Computed properties of TaNb4Mn5 (P4/mmm)

The starting structure is a calculated one from the Alexandria database (agm006120664).

Method
r2SCAN: meta-GGA DFT (our DFT code), gave the structure
PBEsol: plane-wave DFT (our DFT code), relaxed for itself
PET-OMat-S: machine-learned potential, relaxed for itself

Computing times, on virtual CPUs of a shared AMD EPYC server
Method | k-points | One run
r2SCAN (our DFT code) | 11×11×2 | 47 s on 1 CPU
r2SCAN (VASP) | 11×11×2 | not given
PBEsol (our DFT code) | 11×11×2 | 29 s on 1 CPU
r2SCAN (our DFT code, second run) | 11×11×2 | 33 s on 1 CPU
HSE06 (our DFT code) | 10×10×2 | 44 s on 6 CPUs
PET-OMat-S | n/a | under 1 s on 1 CPU
One run is the wall time to compute the 10-atom cell from scratch, at fixed geometry with those k-points, plus any analysis of its bands, orbitals and charges, which differs between methods.

The properties listed below are for a state with no moment on Mn. The formation energy's elemental references include antiferromagnetic fcc Mn. The density of states is a broadened average over interpolated bands, and can be 20% or more from the value at the Fermi level itself.

Structure
The crystal is tetragonal (P4/mmm). Its primitive cell in POSCAR format:
TaNb4Mn5
1.0
3.049 0 0
0 3.049 0
0 0 15.2554
Mn Nb Ta
5 4 1
Direct
0.5 0.5 0.5
0.5 0.5 0.0997
0.5 0.5 0.9003
0.5 0.5 0.2999
0.5 0.5 0.7001
0 0 0.1998
0 0 0.8002
0 0 0.4
0 0 0.6
0 0 0

Properties
Property | r2SCAN | PBEsol | PET-OMat-S
Formation energy (eV/atom) | −0.026 | −0.179 | −0.168
Volume per atom (Å³) | 14.18 | 13.86 | 14.46
Bulk modulus (GPa) | n/a | 243 | 212
Density of states at E_F (states/eV per atom) | 0.26 | 0.32 | n/a
Shear modulus (GPa) | n/a | 99 | 92
Debye temperature from elasticity (K) | n/a | 439 | 424
Highest phonon at Γ (cm⁻¹) | n/a | 303 | 296

It has no band gap in r2SCAN, and the states at the Fermi level are mainly Mn d and Nb d. It has none in HSE06 either.

Stability
At 0 K, PBEsol finds no imaginary vibration at the zone centre.